Relaxed structures: MgZnTe2

In MgZnTe2, every Mg atom was replaced by Be or Hg. Each began in the structure of MgZnTe2, and the atoms and the lattice relaxed within its symmetry.

MgZnTe2 (I-42d), relaxed in r2SCAN:
{"group": "I-42d", "cell": {"a": 6.313, "c": 12.498}, "sites": [["Mg", "4a", 0, 0, 0], ["Te", "8d", 0.2317, 0.75, 0.625], ["Zn", "4b", 0, 0, 0.5]]}

MgZnTe2 (I-42d), relaxed in PBEsol:
{"group": "I-42d", "cell": {"a": 6.281, "c": 12.397}, "sites": [["Mg", "4a", 0, 0, 0], ["Te", "8d", 0.2296, 0.75, 0.625], ["Zn", "4b", 0, 0, 0.5]]}

MgZnTe2 (I-42d), relaxed in HISS:
{"group": "I-42d", "cell": {"a": 6.301, "c": 12.48}, "sites": [["Mg", "4a", 0, 0, 0], ["Te", "8d", 0.232, 0.75, 0.625], ["Zn", "4b", 0, 0, 0.5]]}

BeZnTe2 (I-42d), relaxed in r2SCAN:
{"group": "I-42d", "cell": {"a": 5.899, "c": 11.689}, "sites": [["Be", "4a", 0, 0, 0], ["Te", "8d", 0.2239, 0.75, 0.125], ["Zn", "4b", 0, 0, 0.5]]}

BeZnTe2 (I-42d), relaxed in HISS:
{"group": "I-42d", "cell": {"a": 5.881, "c": 11.643}, "sites": [["Be", "4a", 0, 0, 0], ["Te", "8d", 0.2226, 0.75, 0.125], ["Zn", "4b", 0, 0, 0.5]]}

HgZnTe2 (I-42d), relaxed in r2SCAN:
{"group": "I-42d", "cell": {"a": 6.352, "c": 12.595}, "sites": [["Hg", "4a", 0, 0, 0], ["Te", "8d", 0.2243, 0.75, 0.625], ["Zn", "4b", 0, 0, 0.5]]}
